MgFeF5 (C2/c)

The starting structure is Materials Project mp-1444570.

VASP relaxed the atoms and the lattice in PBE+U, with PBE PAW potentials (F, Mg, Fe_pv), a 520 eV cutoff, Gaussian smearing of 0.05 eV, U = 5.3 eV on Fe d and 5×5×4 k-points along the computed cell's own vectors. r2SCAN was run once at that geometry, with no U, from the same starting spins. The spins are collinear and spin–orbit coupling is left out, so no moment has an orbital part. An atom's moment is the part within a sphere round it, so the atoms' moments needn't add up to the cell's. In a test, such moments on V to Ni lay typically 0.2 to 0.4 μB from measured ordered moments. In a test, a search of spin orders like the one below ended with antiparallel spins for three in four known antiferromagnets, and with parallel ones for seven in eight ferromagnets.

Computing times, on virtual CPUs of a shared Intel Xeon server
Method | k-points | Work | Runs | Total CPU time
PBE+U (VASP) | 5×5×4 | 1 cell of 14 atoms, relaxed | 7 | 3.7 h
r2SCAN (VASP) | 5×5×4 | 1 cell of 14 atoms, fixed geometry | 1 | 56 min
A total includes any relaxation, mostly from another method's geometry, and further runs for band edges, spin states, other properties or references, whose cells and meshes can differ.

A machine-learned potential finds that the relaxed structure, once disturbed, distorts and gains about 6 meV per atom or more. The PBE+U formation energy is against the pure elements, each relaxed by the same method but with no U on Fe. It includes the fitted corrections of Wang et al. (2021) that the Materials Project uses: −0.462 eV for each F and −2.256 eV for each Fe. In a test on known compounds, such values lay typically 0.05 eV per atom from measured enthalpies, and over 0.18 in one case of ten. It doesn't show whether the crystal is stable against other compounds.

The crystal is monoclinic (C2/c). Its 14-atom cell in extended XYZ format, in Å:
14
Lattice="4.2838 -3.0907 -0.0071 4.2838 3.0907 -0.0071 -3.3728 0 6.7441" pbc="T T T"
F 1.754 -2.349 5.051
F 3.441 2.349 1.679
F 3.528 -0.232 5.822
F -0.02 -0.232 4.28
F 2.248 1.218 3.694
F 1.261 1.218 6.408
F 2.947 -1.218 3.036
F 3.934 -1.218 0.322
F 5.215 0.232 2.449
F 1.667 0.232 0.908
Mg 3.441 0.159 1.679
Mg 1.754 -0.159 5.051
Fe -1.686 0 3.372
Fe 0 0 0

Spin moments in μB, in the same order of atoms:
PBE+U: 0.00 0.00 −0.09 0.09 0.08 −0.08 0.08 −0.08 0.09 −0.09 0.00 0.00 4.44 −4.44
r2SCAN: 0.00 0.00 −0.11 0.11 0.10 −0.10 0.10 −0.10 0.11 −0.11 0.00 0.00 4.30 −4.30

Net spin moment of the 14-atom cell: PBE+U gives 0.00 μB, r2SCAN gives 0.00 μB
Formation energy: PBE+U gives −3.132 eV/atom
Volume: PBE+U gives 12.75 Å³ per atom

In PBE+U the state given has antiparallel spins that cancel, and a gap at the computed k-points. Its spins started with sizes of 5 μB on Fe. The crystal was first relaxed from a start with parallel spins, and two other patterns of signs were then tried at that geometry. The lower lay 18 meV per atom of Fe below the first state, so it was relaxed in its turn and is the one given. The first had parallel spins, with a net moment of 10.00 μB for this cell. An order that wasn't tried may lie lower. The relaxation kept the symmetry of the atoms and their starting spins. Any distortions of under 0.02 Å were then averaged out.